Computed properties of Mg2Si2PSb2As (C2)

Mg2Si2PSb2As was modelled from Mg2Si2PAs3 (C2) by replacing 66.7% of the As by Sb in an ordered pattern.

Our DFT code relaxed the cell in r2SCAN, with our DFT code's soft PAW datasets, plane waves to 500 eV, Gaussian smearing of 0.02 eV. A copy was also relaxed with the hybrid HSE06 (VASP) and PBEsol (our DFT code).

Computing times, on virtual CPUs of a shared AMD EPYC server
Method | k-points | One run
r2SCAN (our DFT code) | 5×5×6 | 91 s on 1 CPU
PBEsol (our DFT code) | 5×5×6 | 76 s on 1 CPU
r2SCAN+rVV10 (our DFT code) | 5×5×6 | 2.4 min on 1 CPU
HSE06 (VASP) | 3×3×3 | not given
One run is the wall time to compute the 8-atom cell from scratch, at fixed geometry with those k-points, plus any analysis of its bands, orbitals and charges, which differs between methods. Semilocal runs correct the energies, forces and stresses of HSE06 (VASP) for a coarse k-mesh, and a single run's time leaves them out.

Spin-orbit coupling is left out of the properties listed below, though the crystal holds Sb. The formation energy's elemental references include orthorhombic P. The HSE06 k-mesh is coarse, which can put its gap about 0.05 eV off.

Property | r2SCAN | HSE06 | PBEsol
Band gap (eV) | 1.04 | 1.30 | 0.57
Formation energy (eV/atom) | −0.257 | −0.240 | −0.154
Volume per atom (Å³) | 25.83 | 25.69 | 25.55
Bulk modulus (GPa) | n/a | n/a | 54
Harmonic-mean electron mass (m_e) | 0.232 | 0.225 | 0.174
Harmonic-mean hole mass (m_e) | 0.24 | 0.24 | 0.19

In r2SCAN the gap is direct; the valence edge is mainly Sb p, As p and P p.

At 0 K, r2SCAN finds no imaginary vibration at the zone centre. Its r2SCAN energy of mixing from Mg2Si2PAs3 and Mg2Si2PSb3 in the C2 structure is +24 meV/atom.

data_Mg2Si2PSb2As
_symmetry_space_group_name_H-M 'C2'
_symmetry_Int_Tables_number 5
_cell_length_a 12.603
_cell_length_b 6.182
_cell_length_c 6.004
_cell_angle_alpha 90
_cell_angle_beta 117.94
_cell_angle_gamma 90
loop_
_atom_site_label
_atom_site_fract_x
_atom_site_fract_y
_atom_site_fract_z
Mg1 0.3958 0.4992 0.1519
Si1 0.1145 0.4862 0.371
P1 0 0.2895 0.5
As1 0 0.6955 0
Sb1 0.2502 0.2406 0.2716